Pb2YTaF12 (C222)

This crystal was built from Sr2YTaF12 (C222; itself made from BaZrF6 by substitution) by replacing Sr by Pb.

How was it computed?
The geometry is from PBEsol (ABINIT, 22 Ha cutoff) under symmetry constraints. Single-point runs followed with the hybrid PBE0@PBE (GPAW). Values from the machine-learned potential PET-MAD-S 1.6 follow a separate relaxation.

Computing times, on virtual CPUs of a shared server
Method | k-points | One run
PBEsol (ABINIT) | 4×4×5 | not given
SCAN (GPAW) | 4×4×5 | 4.3 min on 8 CPUs
PBE0@PBE (GPAW) | 3×3×3 | 5.7 min on 4 CPUs
PET-MAD-S 1.6 | n/a | under 1 s on 1 CPU
One run is the wall time to compute the 16-atom cell from scratch, at fixed geometry with those k-points, plus any analysis of its bands, orbitals and charges, which differs between methods.

Spin-orbit coupling is left out of the properties listed below, though the crystal holds Pb.

Where are the atoms?
The crystal is orthorhombic (C222). Its primitive cell in fractional coordinates:
a, b, c = 6.765, 6.765, 5.413 Å; α, β, γ = 90°, 90°, 111.78°
F 0.9537 0.1849 0.2518
F 0.0463 0.8151 0.2518
F 0.1849 0.9537 0.7482
F 0.8151 0.0463 0.7482
F 0.3015 0.152 0.1497
F 0.6985 0.848 0.1497
F 0.152 0.3015 0.8503
F 0.848 0.6985 0.8503
F 0.6972 0.4134 0.2645
F 0.3028 0.5866 0.2645
F 0.4134 0.6972 0.7355
F 0.5866 0.3028 0.7355
Pb 0 0.5 0.5261
Pb 0.5 0 0.4739
Y 0.5 0.5 0
Ta 0 0 0

What is known of its stability?
At 0 K, PET-MAD-S 1.6 finds it unstable, with imaginary vibration at the zone centre (down to 26i cm⁻¹).

What does the calculation predict?
Band gap (eV): PBEsol gives 4.35, PBE0@PBE gives 7.00
Formation energy (eV/atom): PBEsol gives −3.139, PET-MAD-S 1.6 gives −3.431
Volume per atom (Å³): PBEsol gives 14.38, PET-MAD-S 1.6 gives 14.51

In PBEsol the gap is nearly direct; the valence edge is mainly F p and Pb s; the conduction edge is mainly Ta d.